Computed properties of Ge3C5 (Cm)

The starting structure is that of C (R-3m), with 3/8 of the C replaced by Ge in one ordered arrangement.

Method
Structure relaxed by rev-vdW-DF2 in the program VASP. Also run on that structure: the hybrid PBE0@PBE (GPAW) and TASK (GPAW).

Computing times, on virtual CPUs of a shared server
Method | k-points | One run
rev-vdW-DF2 (VASP) | 8×5×8 | not given
TASK (GPAW) | 8×5×8 | 3.5 min on 2 CPUs
PBE0@PBE (GPAW) | 5×3×5 | 2.4 min on 2 CPUs
One run is the wall time to compute the 8-atom cell from scratch, at fixed geometry with those k-points, plus any analysis of its bands, orbitals and charges, which differs between methods.

A machine-learned potential finds that this structure, once disturbed, distorts and gains at least 65 meV per atom. The PBE0@PBE k-mesh misses a band edge, which was reached by a step of 0.14 eV along the rev-vdW-DF2 bands. The formation energy's elemental references include diamond-cubic C.

Structure
The crystal is monoclinic (Cm). Its primitive cell in fractional coordinates:
a, b, c = 3.119, 5.376, 6.294 Å; α, β, γ = 85.6°, 104.35°, 90°
C 0.369 0.4002 0.7381
C 0.3582 0.1516 0.7164
C 0.0929 0.4486 0.1859
C 0.6336 0.8388 0.2672
C 0.6213 0.5866 0.2427
Ge 0.1013 0.0527 0.2025
Ge 0.902 0.9747 0.8039
Ge 0.9217 0.5468 0.8433

Properties
Property | Method and value
Band gap (eV) | rev-vdW-DF2 gives 0.17, PBE0@PBE gives 1.58, TASK gives 0.30
Formation energy (eV/atom) | rev-vdW-DF2 gives 0.964
Volume per atom (Å³) | rev-vdW-DF2 gives 12.74
Harmonic-mean electron mass (m_e) | TASK gives 0.480

The rev-vdW-DF2 gap is so narrow that the bands may be crossed or inverted.

Stability
In rev-vdW-DF2 it is unstable against its elements.